Tetragonal Sc2In2AsN3 from first principles

This crystal was built from ScInN2 (P4/mmm; itself made from ScN by substitution) by replacing 25% of the N by As in an ordered pattern.

We optimised the atoms and lattice with plane-wave PBEsol, keeping the symmetry. For comparison we relaxed it with the machine-learned potential MACE-MPA-0 and r2SCAN+D3(BJ)-ATM.

Computing times, on virtual CPUs of a shared Intel Xeon (Granite Rapids) server
Method | k-points | One run
PBEsol | 9×9×9 | 59 s on 1 CPU
r2SCAN+D3(BJ)-ATM | 9×9×9 | 43 s on 1 CPU
MACE-MPA-0 | n/a | under 1 s on 1 CPU
One run is the wall time to compute the 8-atom cell from scratch, at fixed geometry with those k-points, plus any analysis of its bands, orbitals and charges, which differs between methods.

A machine-learned potential finds that this structure, once disturbed, distorts and gains at least 262 meV per atom. The density of states is a broadened average over interpolated bands, and can be 20% or more from the value at the Fermi level itself.

Formation energy (eV/atom): PBEsol gives −0.492, MACE-MPA-0 gives −0.418, r2SCAN+D3(BJ)-ATM gives −0.653
Volume per atom (Å³): PBEsol gives 14.53, MACE-MPA-0 gives 15.08, r2SCAN+D3(BJ)-ATM gives 14.57
Density of states within 0.4 eV of E_F (states/eV per atom): PBEsol gives 0.10, r2SCAN+D3(BJ)-ATM gives 0.07

It has no band gap in PBEsol, and the states at the Fermi level are mainly N p, As p and In s.

At 0 K, PBEsol finds a vibration that is very soft or unstable.

data_Sc2In2AsN3
_symmetry_space_group_name_H-M 'I4/mmm'
_symmetry_Int_Tables_number 139
_cell_length_a 4.92
_cell_length_b 4.92
_cell_length_c 9.604
_cell_angle_alpha 90
_cell_angle_beta 90
_cell_angle_gamma 90
loop_
_atom_site_label
_atom_site_fract_x
_atom_site_fract_y
_atom_site_fract_z
As1 0 0 0.5
N1 0 0 0
N2 0 0.5 0.25
Sc1 0 0 0.2204
In1 0 0.5 0